Relaxed structures: InGa7Se4S4

One point defect at a time was put into InGa7Se4S4: S vacancy (site 2 of 4); Se vacancy (site 2 of 4); Ga interstitial. The perfect cell has 32 atoms. Its lattice was held, and the atoms relaxed.

InGa7Se4S4 (Pm), relaxed in r2SCAN+D3(BJ):
{"group": "Pm", "cell": {"a": 6.415, "b": 3.702, "c": 15.957, "beta": 90.31}, "sites": [["Ga", "1a", 0.0017, 0, 0.927], ["Ga", "1a", 0.661, 0, 0.5831], ["Ga", "1a", 0.9997, 0, 0.0794], ["Ga", "1b", 0.1574, 0.5, 0.4174], ["Ga", "1b", 0.1643, 0.5, 0.5721], ["Ga", "1b", 0.5034, 0.5, 0.9276], ["Ga", "1b", 0.5091, 0.5, 0.0798], ["In", "1a", 0.6683, 0, 0.4212], ["S", "1a", 0.3139, 0, 0.353], ["S", "1a", 0.3256, 0, 0.6383], ["S", "1a", 0.6721, 0, 0.1436], ["S", "1b", 0.8449, 0.5, 0.3442], ["Se", "1a", 0.6672, 0, 0.8531], ["Se", "1b", 0.1693, 0.5, 0.8538], ["Se", "1b", 0.1722, 0.5, 0.1525], ["Se", "1b", 0.8366, 0.5, 0.654]]}

InGa7Se4S4 (Pm), relaxed in rVV10:
{"group": "Pm", "cell": {"a": 6.559, "b": 3.785, "c": 15.89, "beta": 90.33}, "sites": [["Ga", "1a", 0.1584, 0, 0.4156], ["Ga", "1a", 0.1654, 0, 0.5738], ["Ga", "1a", 0.5031, 0, 0.9261], ["Ga", "1a", 0.5089, 0, 0.0819], ["Ga", "1b", 0.0013, 0.5, 0.9253], ["Ga", "1b", 0.6607, 0.5, 0.5845], ["Ga", "1b", 0.9992, 0.5, 0.0813], ["In", "1b", 0.6677, 0.5, 0.4189], ["S", "1a", 0.8454, 0, 0.3414], ["S", "1b", 0.3139, 0.5, 0.3496], ["S", "1b", 0.3264, 0.5, 0.6415], ["S", "1b", 0.672, 0.5, 0.147], ["Se", "1a", 0.1692, 0, 0.8502], ["Se", "1a", 0.1718, 0, 0.1562], ["Se", "1a", 0.8367, 0, 0.6573], ["Se", "1b", 0.6664, 0.5, 0.8496]]}

InGa7Se4S4 (Pm), relaxed in r2SCAN+D3(BJ)-ATM:
{"group": "Pm", "cell": {"a": 6.421, "b": 3.705, "c": 16.051, "beta": 90.31}, "sites": [["Ga", "1a", 0.0018, 0, 0.9275], ["Ga", "1a", 0.6611, 0, 0.5826], ["Ga", "1a", 0.9998, 0, 0.0791], ["Ga", "1b", 0.1573, 0.5, 0.4178], ["Ga", "1b", 0.1642, 0.5, 0.5717], ["Ga", "1b", 0.5034, 0.5, 0.9279], ["Ga", "1b", 0.509, 0.5, 0.0794], ["In", "1a", 0.6682, 0, 0.4215], ["S", "1a", 0.3138, 0, 0.3539], ["S", "1a", 0.3255, 0, 0.6374], ["S", "1a", 0.6722, 0, 0.1428], ["S", "1b", 0.8448, 0.5, 0.345], ["Se", "1a", 0.6674, 0, 0.854], ["Se", "1b", 0.1693, 0.5, 0.8546], ["Se", "1b", 0.1722, 0.5, 0.1517], ["Se", "1b", 0.8366, 0.5, 0.6531]]}

A neutral S vacancy (site 2 of 4) in InGa7Se4S4 (Pm), 32-atom cell, relaxed in r2SCAN+D3(BJ):
31
Lattice="0 -7.403 0 6.4148 -3.7015 -0.0175 -0.0435 3.7015 15.957" pbc="T T T"
Ga 6.407 -7.403 1.08
Ga 6.37 -3.702 1.095
Ga 3.144 -5.522 1.165
Ga 3.144 -1.881 1.165
Se 5.31 -9.248 2.274
Se 2.092 -7.403 2.306
Se 5.31 -5.558 2.274
Se 2.1 -3.702 2.391
Se 1.032 -5.551 5.533
Se 1.032 -1.852 5.533
S 4.316 -7.403 5.777
S 4.312 -3.702 5.788
Ga 2.154 -3.702 6.667
Ga 2.159 0 6.655
Ga 5.347 -5.554 6.837
Ga 5.347 -1.849 6.837
In 2.108 0 9.236
Ga 5.385 -5.553 9.308
In 2.102 -3.702 9.254
Ga 5.385 -1.85 9.308
S 4.373 -7.403 10.335
S 4.374 -3.702 10.328
S 0.976 -1.843 10.488
S 0.976 1.843 10.488
Se 5.262 -5.516 13.529
Se 5.262 -1.887 13.529
S 2.047 -3.702 13.648
Ga 6.334 -7.403 14.625
Ga 0.295 0 14.609
Ga 3.056 -5.575 14.667
Ga 3.056 -1.828 14.667

A neutral S vacancy (site 2 of 4) in InGa7Se4S4 (Pm), 32-atom cell, relaxed in rVV10:
31
Lattice="0 -7.5704 0 6.5586 -3.7852 -0.0185 -0.0472 3.7852 15.8899" pbc="T T T"
Ga 6.499 -7.57 1.03
Ga 6.489 -3.785 1.126
Ga 3.215 -5.642 1.228
Ga 3.215 -1.929 1.228
Se 5.426 -9.456 2.343
Se 5.426 -5.685 2.343
Se 2.124 -7.57 2.36
Se 2.112 -3.785 2.423
Se 1.047 -5.676 5.449
Se 1.047 -1.894 5.449
S 4.4 -7.57 5.695
S 4.396 -3.785 5.706
Ga 2.197 -3.785 6.61
Ga 2.201 0 6.595
Ga 5.451 -5.678 6.775
Ga 5.451 -1.892 6.775
In 2.144 -3.785 9.246
In 2.15 0 9.224
Ga 5.49 -5.679 9.291
Ga 5.49 -1.892 9.291
S 4.46 -7.57 10.337
S 4.463 -3.785 10.331
S 0.985 -1.884 10.484
S 0.985 1.884 10.484
Se 5.387 -5.643 13.395
Se 5.387 -1.928 13.395
S 2.095 -3.785 13.544
Ga 0.418 0 14.446
Ga 6.462 -7.57 14.537
Ga 3.195 -5.624 14.612
Ga 3.195 -1.947 14.612

A neutral S vacancy (site 2 of 4) in InGa7Se4S4 (Pm), 32-atom cell, relaxed in r2SCAN+D3(BJ)-ATM:
31
Lattice="0 -7.4103 0 6.4212 -3.7052 -0.0177 -0.0438 3.7052 16.0512" pbc="T T T"
Ga 6.412 -7.41 1.078
Ga 6.376 -3.705 1.094
Ga 3.148 -5.528 1.167
Ga 3.148 -1.883 1.167
Se 5.317 -9.258 2.273
Se 2.093 -7.41 2.306
Se 5.317 -5.563 2.273
Se 2.101 -3.705 2.389
Se 1.033 -5.557 5.581
Se 1.033 -1.853 5.581
S 4.319 -7.41 5.827
S 4.316 -3.705 5.837
Ga 2.155 -3.705 6.716
Ga 2.16 0 6.704
Ga 5.352 -5.559 6.885
Ga 5.352 -1.851 6.885
In 2.104 -3.705 9.304
In 2.109 0 9.287
Ga 5.389 -5.558 9.357
Ga 5.389 -1.852 9.357
S 4.377 -7.41 10.383
S 4.378 -3.705 10.377
S 0.975 -1.845 10.537
S 0.975 1.845 10.537
Se 5.267 -5.522 13.619
Se 5.267 -1.888 13.619
S 2.049 -3.705 13.741
Ga 6.341 -7.41 14.717
Ga 0.293 0 14.699
Ga 3.062 -5.577 14.761
Ga 3.062 -1.834 14.761

A neutral Se vacancy (site 2 of 4) in InGa7Se4S4 (Pm), 32-atom cell, relaxed in r2SCAN+D3(BJ):
31
Lattice="0 -7.403 0 6.4148 -3.7015 -0.0175 -0.0435 3.7015 15.957" pbc="T T T"
Ga 6.351 -7.271 1.185
Ga 3.487 -5.552 1.215
Ga 6.351 -3.834 1.185
Ga 3.205 -1.851 1.207
Se 5.364 -9.254 2.323
Se 2.158 -7.378 2.332
Se 2.158 -3.726 2.332
Se 0.998 -5.552 5.496
Se 0.983 -1.851 5.47
S 4.277 -7.401 5.728
S 4.277 -3.704 5.728
Ga 2.118 -3.693 6.608
Ga 2.118 -0.008 6.608
Ga 5.307 -5.552 6.79
Ga 5.305 -1.851 6.784
In 2.072 -3.693 9.194
In 2.072 -0.009 9.194
Ga 5.349 -5.552 9.259
Ga 5.345 -1.851 9.254
S 4.339 -7.403 10.286
S 4.339 -3.702 10.286
S 0.935 -1.851 10.442
S 0.942 1.851 10.42
Se 5.299 -1.851 13.453
Se 5.296 -5.552 13.566
S 2.098 -3.7 13.721
S 2.098 -0.001 13.721
Ga 3.134 -5.552 14.74
Ga -0.028 -3.738 14.7
Ga 3.178 -1.851 14.718
Ga -0.028 0.036 14.7

A neutral Se vacancy (site 2 of 4) in InGa7Se4S4 (Pm), 32-atom cell, relaxed in rVV10:
31
Lattice="0 -7.5704 0 6.5586 -3.7852 -0.0185 -0.0472 3.7852 15.8899" pbc="T T T"
Ga 0.021 -3.79 1.173
Ga 3.24 -1.893 1.22
Ga 0.021 0.005 1.173
Ga 3.752 -5.678 1.318
Se 5.458 -9.463 2.384
Se 2.213 -7.539 2.391
Se 2.213 -3.817 2.391
Se 1.018 -5.678 5.429
Se 1 -1.893 5.4
S 4.364 -7.568 5.659
S 4.364 -3.787 5.659
Ga 2.165 -3.775 6.565
Ga 2.165 -0.01 6.565
Ga 5.417 -5.678 6.741
Ga 5.414 -1.893 6.736
In 2.12 -3.777 9.2
In 2.12 -0.008 9.2
Ga 5.459 -5.678 9.255
Ga 5.458 -1.893 9.251
S 4.435 -7.57 10.304
S 4.435 -3.785 10.304
S 0.956 1.893 10.429
S 0.949 -1.893 10.451
Se 5.376 -5.678 13.429
Se 5.366 -1.893 13.356
S 2.124 -3.787 13.584
S 2.124 0.002 13.584
Ga -0.042 -3.823 14.548
Ga -0.042 0.038 14.548
Ga 3.158 -5.678 14.634
Ga 3.175 -1.893 14.717

A neutral Se vacancy (site 2 of 4) in InGa7Se4S4 (Pm), 32-atom cell, relaxed in r2SCAN+D3(BJ)-ATM:
31
Lattice="0 -7.4103 0 6.4212 -3.7052 -0.0177 -0.0438 3.7052 16.0512" pbc="T T T"
Ga 6.358 -7.283 1.182
Ga 3.486 -5.558 1.214
Ga 6.358 -3.833 1.182
Ga 3.207 -1.853 1.207
Se 5.369 -9.263 2.323
Se 2.158 -7.386 2.332
Se 2.158 -3.729 2.332
Se 1 -5.558 5.541
Se 0.987 -1.853 5.519
S 4.281 -7.408 5.777
S 4.281 -3.707 5.777
Ga 2.121 -3.698 6.656
Ga 2.121 -0.007 6.656
Ga 5.314 -5.558 6.836
Ga 5.312 -1.853 6.831
In 2.074 -3.698 9.244
In 2.074 -0.008 9.244
Ga 5.355 -5.558 9.307
Ga 5.352 -1.853 9.302
S 4.344 -7.41 10.332
S 4.344 -3.705 10.332
S 0.937 -1.853 10.489
S 0.942 1.853 10.469
Se 5.303 -1.853 13.546
Se 5.3 -5.558 13.656
S 2.099 -3.704 13.813
S 2.099 -0.001 13.813
Ga 3.137 -5.558 14.833
Ga -0.029 -3.741 14.79
Ga 3.178 -1.853 14.809
Ga -0.029 0.035 14.79

A neutral Ga interstitial in InGa7Se4S4 (Pm), 32-atom cell, relaxed in r2SCAN+D3(BJ):
33
Lattice="0 -7.403 0 6.4148 -3.7015 -0.0175 -0.0435 3.7015 15.957" pbc="T T T"
Ga 3.209 -1.851 0.943
Ga 3.258 -5.552 1.006
Ga 0.033 -3.644 1.006
Ga 0.033 -0.058 1.006
Se 5.386 -9.254 2.11
Se 2.175 -7.403 2.196
Se 5.365 -5.552 2.244
Se 2.175 -3.702 2.196
Ga 3.394 -1.851 4.119
Se 0.97 -5.552 5.591
Se 0.954 -1.851 5.643
S 4.27 -7.393 5.939
S 4.27 -3.712 5.939
Ga 2.076 -3.723 6.775
Ga 2.076 0.021 6.775
Ga 5.305 -5.552 7.031
Ga 5.341 -1.851 6.979
In 2.048 -3.698 9.342
In 2.048 -0.003 9.342
Ga 5.342 -1.851 9.429
Ga 5.327 -5.552 9.467
S 4.309 -7.417 10.441
S 4.309 -3.687 10.441
S 0.937 -1.851 10.6
S 0.937 1.851 10.582
Se 5.293 -1.851 13.349
Se 5.322 -5.552 13.414
S 2.098 -3.691 13.527
S 2.098 -0.01 13.527
Ga 3.133 -5.552 14.496
Ga -0.003 -3.734 14.545
Ga 3.154 -1.851 14.538
Ga -0.003 0.032 14.545

A neutral Ga interstitial in InGa7Se4S4 (Pm), 32-atom cell, relaxed in rVV10:
33
Lattice="0 -7.5704 0 6.5586 -3.7852 -0.0185 -0.0472 3.7852 15.8899" pbc="T T T"
Ga 3.275 -1.893 0.931
Ga 3.339 -5.678 1.022
Ga 0.027 -3.708 1.023
Ga 0.027 -0.078 1.023
Se 5.515 -9.463 2.115
Se 2.22 -7.566 2.224
Se 2.22 -3.789 2.224
Se 5.478 -5.678 2.313
Ga 3.491 -1.893 4.099
Se 0.992 -5.678 5.496
Se 0.96 -1.893 5.58
S 4.373 -7.548 5.903
S 4.373 -3.808 5.903
Ga 2.119 -3.815 6.724
Ga 2.119 0.03 6.724
Ga 5.475 -1.893 6.938
Ga 5.43 -5.678 6.999
In 2.097 -3.788 9.341
In 2.097 0.002 9.341
Ga 5.463 -1.893 9.429
Ga 5.45 -5.678 9.473
S 4.406 -7.585 10.45
S 4.406 -3.771 10.45
S 0.967 -1.893 10.602
S 0.958 1.893 10.599
Se 5.401 -1.893 13.227
Se 5.434 -5.678 13.297
S 2.134 -3.772 13.408
S 2.134 -0.013 13.408
Ga 3.188 -5.678 14.375
Ga -0.012 -3.822 14.447
Ga 3.216 -1.893 14.439
Ga -0.012 0.037 14.447

A neutral Ga interstitial in InGa7Se4S4 (Pm), 32-atom cell, relaxed in r2SCAN+D3(BJ)-ATM:
33
Lattice="0 -7.4103 0 6.4212 -3.7052 -0.0177 -0.0438 3.7052 16.0512" pbc="T T T"
Ga 3.216 -1.853 0.943
Ga 3.262 -5.558 1.003
Ga 0.034 -3.65 1.004
Ga 0.034 -0.055 1.004
Se 5.393 -9.263 2.111
Se 2.179 -7.411 2.193
Se 5.372 -5.558 2.238
Se 2.179 -3.704 2.193
Ga 3.395 -1.853 4.142
Se 0.97 -5.558 5.644
Se 0.955 -1.853 5.692
S 4.271 -7.402 5.988
S 4.271 -3.714 5.988
Ga 2.076 -3.725 6.826
Ga 2.076 0.02 6.826
Ga 5.342 -1.853 7.028
Ga 5.306 -5.558 7.076
In 2.048 -3.702 9.396
In 2.048 -0.003 9.396
Ga 5.331 -5.558 9.517
Ga 5.345 -1.853 9.481
S 4.313 -7.424 10.493
S 4.313 -3.691 10.493
S 0.935 1.853 10.635
S 0.935 -1.853 10.652
Se 5.301 -1.853 13.436
Se 5.329 -5.558 13.499
S 2.102 -3.695 13.617
S 2.102 -0.01 13.617
Ga 3.139 -5.558 14.587
Ga -0.002 -3.736 14.633
Ga 3.159 -1.853 14.626
Ga -0.002 0.031 14.633
